AlTi2VO8 (I-4)

AlTi2VO8 was modelled from AlHf2VO8 (I-4; itself made from HfGeO4 by substitution) by replacing Hf by Ti.

How was it computed?
The geometry is from PBE (VASP, 520 eV cutoff) under symmetry constraints. Single-point runs followed with r2SCAN (VASP). Values from the machine-learned potential PET-MAD-S 1.6 follow a separate relaxation.

Computing times, on virtual CPUs of a shared server
Method | k-points | One run
PBE (VASP) | 7×7×7 | 5.9 min on 1 CPU
r2SCAN (VASP) | 7×7×7 | 4.9 min on 4 CPUs
PET-MAD-S 1.6 | n/a | under 1 s on 1 CPU
One run is the wall time to compute the 12-atom cell from scratch, at fixed geometry with those k-points, plus any analysis of its bands, orbitals and charges, which differs between methods.

A machine-learned potential finds that this structure, once disturbed, distorts and gains at least 61 meV per atom.

Where are the atoms?
data_AlTi2VO8
_symmetry_space_group_name_H-M 'I-4'
_symmetry_Int_Tables_number 82
_cell_length_a 4.732
_cell_length_b 4.732
_cell_length_c 10.341
_cell_angle_alpha 90
_cell_angle_beta 90
_cell_angle_gamma 90
loop_
_atom_site_label
_atom_site_fract_x
_atom_site_fract_y
_atom_site_fract_z
O1 0.2587 0.2979 0.1715
O2 0.2994 0.224 0.4187
Al1 0 0 0
V1 0 0.5 0.25
Ti1 0 0 0.5
Ti2 0.5 0 0.25

Ti has 8 O at 1.96 to 2.32 Å; Al has 4 O at 1.82 Å; V has 4 O at 1.75 Å.

What does the calculation predict?
Property | Method and value
Band gap (eV) | PBE gives 1.50, r2SCAN gives 1.81
Formation energy (eV/atom) | PBE gives −2.672
Volume per atom (Å³) | PBE gives 9.65, PET-MAD-S 1.6 gives 9.38
Harmonic-mean hole mass (m_e) | PBE gives 2.11

In PBE the gap is direct; the valence edge is mainly O p; the conduction edge is mainly V d and Ti d.

What is known of its stability?
At 0 K, PET-MAD-S 1.6 finds it unstable against strain.